B5N4P (I-4m2)

The starting structure is that of BN (F-43m), with 1/5 of the N replaced by P in one ordered arrangement.

Structure relaxed by r2SCAN in the program VASP. Relaxed separately: PBEsol (Quantum ESPRESSO) and the machine-learned potential PET-OMAD-S.

Computing times, on virtual CPUs of a shared Intel Xeon server
Method | k-points | One run
r2SCAN (VASP) | 12×12×12 | not given
PBEsol (Quantum ESPRESSO) | 12×12×12 | 2.5 min on 2 CPUs
TASK (VASP) | 12×12×12 | not given
mBJ (VASP) | 12×12×12 | not given
HSE06 (VASP) | 5×5×5 | not given
PET-OMAD-S | n/a | under 1 s on 1 CPU
One run is the wall time to compute the 10-atom cell from scratch, at fixed geometry with those k-points, plus any analysis of its bands, orbitals and charges, which differs between methods. Semilocal runs correct the energies, forces and stresses of HSE06 (VASP) for a coarse k-mesh, and a single run's time leaves them out.

The formation energy's elemental references include orthorhombic P. The density of states is a broadened average over interpolated bands, and can be 20% or more from the value at the Fermi level itself. A review of the runs doubts the density of states, as the average over energy may be far from the value at the Fermi level itself, and can even change the other way.

The crystal is tetragonal (I-4m2). Its primitive cell in POSCAR format:
B5N4P
1.0
0 -2.6893 0
-2.6893 0 0
1.3446 -1.3446 -9.5561
B N P
5 4 1
Direct
0.8161 0.1839 0.3678
0.4077 0.5923 0.1846
0 0 0
0.5923 0.4077 0.8154
0.1839 0.8161 0.6322
0.8619 0.6381 0.2763
0.4538 0.0462 0.0923
0.0462 0.4538 0.9077
0.6381 0.8619 0.7237
0.25 0.25 0.5

Property | Method and value
Formation energy (eV/atom) | r2SCAN gives −0.840, PBEsol gives −0.875, PET-OMAD-S gives −0.909
Bulk modulus (GPa) | PET-OMAD-S gives 302
Density of states within 0.4 eV of E_F (states/eV per atom) | PBEsol gives 0.02

At 0 K, PET-OMAD-S finds no imaginary vibration at the zone centre.